Relaxed structures: Hf2AlSi2

Biaxial strain was applied to Hf2AlSi2 in the (010) plane. Positive strain is tensile. Indices refer to the conventional cell of the ordered crystal (Immm). The atoms and the rest of the lattice relaxed, so that the only stress is the imposed one.

Hf2AlSi2 (Immm), relaxed in SG4 (VASP):
{"group": "Immm", "cell": {"a": 3.832, "b": 5.55, "c": 7.716}, "sites": [["Al", "2b", 0, 0.5, 0.5], ["Hf", "4i", 0, 0, 0.2913], ["Si", "4g", 0, 0.2869, 0]]}

Hf2AlSi2 (Immm), relaxed in HSE03 (our DFT code):
{"group": "Immm", "cell": {"a": 3.845, "b": 5.593, "c": 7.768}, "sites": [["Al", "2b", 0, 0.5, 0.5], ["Hf", "4i", 0, 0, 0.2906], ["Si", "4g", 0, 0.2871, 0]]}

Hf2AlSi2 (Immm), -1.6% biaxial strain in the (010) plane, relaxed in r2SCAN (our DFT code):
{"group": "Immm", "cell": {"a": 3.784, "b": 5.652, "c": 7.631}, "sites": [["Al", "2b", 0, 0.5, 0.5], ["Hf", "4i", 0, 0, 0.2889], ["Si", "4g", 0, 0.2897, 0]]}

Hf2AlSi2 (Immm), -1.6% biaxial strain in the (010) plane, relaxed in PBEsol (our DFT code):
{"group": "Immm", "cell": {"a": 3.77, "b": 5.652, "c": 7.58}, "sites": [["Al", "2b", 0, 0.5, 0.5], ["Hf", "4i", 0, 0, 0.2886], ["Si", "4g", 0, 0.2902, 0]]}

Hf2AlSi2 (Immm), -1.6% biaxial strain in the (010) plane, relaxed in SG4 (VASP):
{"group": "Immm", "cell": {"a": 3.771, "b": 5.642, "c": 7.593}, "sites": [["Al", "2b", 0, 0.5, 0.5], ["Hf", "4i", 0, 0, 0.2889], ["Si", "4g", 0, 0.2899, 0]]}

Hf2AlSi2 (Immm), -1.6% biaxial strain in the (010) plane, relaxed in r2SCAN+SOC (our DFT code):
{"group": "Immm", "cell": {"a": 3.78, "b": 5.652, "c": 7.626}, "sites": [["Al", "2b", 0, 0.5, 0.5], ["Hf", "4i", 0, 0, 0.289], ["Si", "4g", 0, 0.2897, 0]]}

Hf2AlSi2 (Immm), -1.6% biaxial strain in the (010) plane, relaxed in HSE06 (our DFT code):
{"group": "Immm", "cell": {"a": 3.783, "b": 5.679, "c": 7.638}, "sites": [["Al", "2b", 0, 0.5, 0.5], ["Hf", "4i", 0, 0, 0.2886], ["Si", "4g", 0, 0.2899, 0]]}

Hf2AlSi2 (Immm), -1.6% biaxial strain in the (010) plane, relaxed in HSE03 (our DFT code):
{"group": "Immm", "cell": {"a": 3.784, "b": 5.684, "c": 7.644}, "sites": [["Al", "2b", 0, 0.5, 0.5], ["Hf", "4i", 0, 0, 0.2885], ["Si", "4g", 0, 0.29, 0]]}

Hf2AlSi2 (Immm), -0.8% biaxial strain in the (010) plane, relaxed in r2SCAN (our DFT code):
{"group": "Immm", "cell": {"a": 3.815, "b": 5.605, "c": 7.693}, "sites": [["Al", "2b", 0, 0.5, 0.5], ["Hf", "4i", 0, 0, 0.2901], ["Si", "4g", 0, 0.2882, 0]]}

Hf2AlSi2 (Immm), -0.8% biaxial strain in the (010) plane, relaxed in PBEsol (our DFT code):
{"group": "Immm", "cell": {"a": 3.801, "b": 5.604, "c": 7.642}, "sites": [["Al", "2b", 0, 0.5, 0.5], ["Hf", "4i", 0, 0, 0.2898], ["Si", "4g", 0, 0.2887, 0]]}

Hf2AlSi2 (Immm), -0.8% biaxial strain in the (010) plane, relaxed in SG4 (VASP):
{"group": "Immm", "cell": {"a": 3.802, "b": 5.595, "c": 7.654}, "sites": [["Al", "2b", 0, 0.5, 0.5], ["Hf", "4i", 0, 0, 0.2902], ["Si", "4g", 0, 0.2884, 0]]}

Hf2AlSi2 (Immm), -0.8% biaxial strain in the (010) plane, relaxed in r2SCAN+SOC (our DFT code):
{"group": "Immm", "cell": {"a": 3.81, "b": 5.606, "c": 7.688}, "sites": [["Al", "2b", 0, 0.5, 0.5], ["Hf", "4i", 0, 0, 0.2902], ["Si", "4g", 0, 0.2883, 0]]}

Hf2AlSi2 (Immm), -0.8% biaxial strain in the (010) plane, relaxed in HSE06 (our DFT code):
{"group": "Immm", "cell": {"a": 3.813, "b": 5.633, "c": 7.7}, "sites": [["Al", "2b", 0, 0.5, 0.5], ["Hf", "4i", 0, 0, 0.2897], ["Si", "4g", 0, 0.2884, 0]]}

Hf2AlSi2 (Immm), -0.8% biaxial strain in the (010) plane, relaxed in HSE03 (our DFT code):
{"group": "Immm", "cell": {"a": 3.815, "b": 5.638, "c": 7.706}, "sites": [["Al", "2b", 0, 0.5, 0.5], ["Hf", "4i", 0, 0, 0.2896], ["Si", "4g", 0, 0.2885, 0]]}

Hf2AlSi2 (Immm), +0.8% biaxial strain in the (010) plane, relaxed in r2SCAN (our DFT code):
{"group": "Immm", "cell": {"a": 3.876, "b": 5.517, "c": 7.817}, "sites": [["Al", "2b", 0, 0.5, 0.5], ["Hf", "4i", 0, 0, 0.2924], ["Si", "4g", 0, 0.2852, 0]]}

Hf2AlSi2 (Immm), +0.8% biaxial strain in the (010) plane, relaxed in PBEsol (our DFT code):
{"group": "Immm", "cell": {"a": 3.862, "b": 5.514, "c": 7.765}, "sites": [["Al", "2b", 0, 0.5, 0.5], ["Hf", "4i", 0, 0, 0.2921], ["Si", "4g", 0, 0.2857, 0]]}

Hf2AlSi2 (Immm), +0.8% biaxial strain in the (010) plane, relaxed in SG4 (VASP):
{"group": "Immm", "cell": {"a": 3.863, "b": 5.505, "c": 7.778}, "sites": [["Al", "2b", 0, 0.5, 0.5], ["Hf", "4i", 0, 0, 0.2924], ["Si", "4g", 0, 0.2854, 0]]}

Hf2AlSi2 (Immm), +0.8% biaxial strain in the (010) plane, relaxed in r2SCAN+SOC (our DFT code):
{"group": "Immm", "cell": {"a": 3.872, "b": 5.518, "c": 7.812}, "sites": [["Al", "2b", 0, 0.5, 0.5], ["Hf", "4i", 0, 0, 0.2924], ["Si", "4g", 0, 0.2853, 0]]}

Hf2AlSi2 (Immm), +0.8% biaxial strain in the (010) plane, relaxed in HSE06 (our DFT code):
{"group": "Immm", "cell": {"a": 3.875, "b": 5.546, "c": 7.824}, "sites": [["Al", "2b", 0, 0.5, 0.5], ["Hf", "4i", 0, 0, 0.2918], ["Si", "4g", 0, 0.2855, 0]]}

Hf2AlSi2 (Immm), +0.8% biaxial strain in the (010) plane, relaxed in HSE03 (our DFT code):
{"group": "Immm", "cell": {"a": 3.876, "b": 5.55, "c": 7.831}, "sites": [["Al", "2b", 0, 0.5, 0.5], ["Hf", "4i", 0, 0, 0.2917], ["Si", "4g", 0, 0.2857, 0]]}

Hf2AlSi2 (Immm), +1.6% biaxial strain in the (010) plane, relaxed in r2SCAN (our DFT code):
{"group": "Immm", "cell": {"a": 3.907, "b": 5.473, "c": 7.879}, "sites": [["Al", "2b", 0, 0.5, 0.5], ["Hf", "4i", 0, 0, 0.2934], ["Si", "4g", 0, 0.2837, 0]]}

Hf2AlSi2 (Immm), +1.6% biaxial strain in the (010) plane, relaxed in PBEsol (our DFT code):
{"group": "Immm", "cell": {"a": 3.893, "b": 5.47, "c": 7.826}, "sites": [["Al", "2b", 0, 0.5, 0.5], ["Hf", "4i", 0, 0, 0.2931], ["Si", "4g", 0, 0.2842, 0]]}

Hf2AlSi2 (Immm), +1.6% biaxial strain in the (010) plane, relaxed in SG4 (VASP):
{"group": "Immm", "cell": {"a": 3.894, "b": 5.46, "c": 7.839}, "sites": [["Al", "2b", 0, 0.5, 0.5], ["Hf", "4i", 0, 0, 0.2934], ["Si", "4g", 0, 0.2839, 0]]}

Hf2AlSi2 (Immm), +1.6% biaxial strain in the (010) plane, relaxed in r2SCAN+SOC (our DFT code):
{"group": "Immm", "cell": {"a": 3.903, "b": 5.473, "c": 7.874}, "sites": [["Al", "2b", 0, 0.5, 0.5], ["Hf", "4i", 0, 0, 0.2934], ["Si", "4g", 0, 0.2838, 0]]}

Hf2AlSi2 (Immm), +1.6% biaxial strain in the (010) plane, relaxed in HSE06 (our DFT code):
{"group": "Immm", "cell": {"a": 3.906, "b": 5.501, "c": 7.886}, "sites": [["Al", "2b", 0, 0.5, 0.5], ["Hf", "4i", 0, 0, 0.2929], ["Si", "4g", 0, 0.284, 0]]}

Hf2AlSi2 (Immm), +1.6% biaxial strain in the (010) plane, relaxed in HSE03 (our DFT code):
{"group": "Immm", "cell": {"a": 3.907, "b": 5.505, "c": 7.893}, "sites": [["Al", "2b", 0, 0.5, 0.5], ["Hf", "4i", 0, 0, 0.2928], ["Si", "4g", 0, 0.2842, 0]]}

Hf2AlSi2 (Immm), +1.6% biaxial strain in the (010) plane, other dimensions held, relaxed in r2SCAN (our DFT code):
{"group": "Immm", "cell": {"a": 3.907, "b": 5.561, "c": 7.879}, "sites": [["Al", "2b", 0, 0.5, 0.5], ["Hf", "4i", 0, 0, 0.2923], ["Si", "4g", 0, 0.2854, 0]]}

Hf2AlSi2 (Immm), +1.6% biaxial strain in the (010) plane, other dimensions held, relaxed in PBEsol (our DFT code):
{"group": "Immm", "cell": {"a": 3.893, "b": 5.558, "c": 7.826}, "sites": [["Al", "2b", 0, 0.5, 0.5], ["Hf", "4i", 0, 0, 0.292], ["Si", "4g", 0, 0.2859, 0]]}

Hf2AlSi2 (Immm), +1.6% biaxial strain in the (010) plane, other dimensions held, relaxed in SG4 (VASP):
{"group": "Immm", "cell": {"a": 3.894, "b": 5.55, "c": 7.839}, "sites": [["Al", "2b", 0, 0.5, 0.5], ["Hf", "4i", 0, 0, 0.2924], ["Si", "4g", 0, 0.2856, 0]]}

Hf2AlSi2 (Immm), +1.6% biaxial strain in the (010) plane, other dimensions held, relaxed in r2SCAN+SOC (our DFT code):
{"group": "Immm", "cell": {"a": 3.903, "b": 5.562, "c": 7.874}, "sites": [["Al", "2b", 0, 0.5, 0.5], ["Hf", "4i", 0, 0, 0.2924], ["Si", "4g", 0, 0.2855, 0]]}

Hf2AlSi2 (Immm), +1.6% biaxial strain in the (010) plane, other dimensions held, relaxed in HSE06 (our DFT code):
{"group": "Immm", "cell": {"a": 3.906, "b": 5.588, "c": 7.886}, "sites": [["Al", "2b", 0, 0.5, 0.5], ["Hf", "4i", 0, 0, 0.2917], ["Si", "4g", 0, 0.2857, 0]]}

Hf2AlSi2 (Immm), +1.6% biaxial strain in the (010) plane, other dimensions held, relaxed in HSE03 (our DFT code):
{"group": "Immm", "cell": {"a": 3.907, "b": 5.592, "c": 7.893}, "sites": [["Al", "2b", 0, 0.5, 0.5], ["Hf", "4i", 0, 0, 0.2916], ["Si", "4g", 0, 0.2859, 0]]}
